Relaxed structures: HfMoO5

In HfMoO5, a fraction x of the Mo atoms was replaced by W. Every composition used one cell of 14 atoms with 2 of these sites, and the atoms and the lattice relaxed.

Hf2MoWO10 (Cm), relaxed in PBE (VASP):
{"group": "Cm", "cell": {"a": 7.881, "b": 7.621, "c": 6.611, "beta": 99.42}, "sites": [["Hf", "2a", 0.4028, 0.5, 0.2117], ["Hf", "2a", 0.4033, 0, 0.2059], ["Mo", "2a", 0.1137, 0.5, 0.7844], ["O", "2a", 0.0475, 0, 0.5119], ["O", "2a", 0.0486, 0.5, 0.5147], ["O", "2a", 0.1264, 0, 0.0924], ["O", "2a", 0.1294, 0.5, 0.0926], ["O", "2a", 0.3475, 0, 0.8398], ["O", "2a", 0.3485, 0.5, 0.8348], ["O", "4b", 0.093, 0.2511, 0.7962], ["O", "4b", 0.3678, 0.2489, 0.2664], ["W", "2a", 0.1108, 0, 0.7867]]}
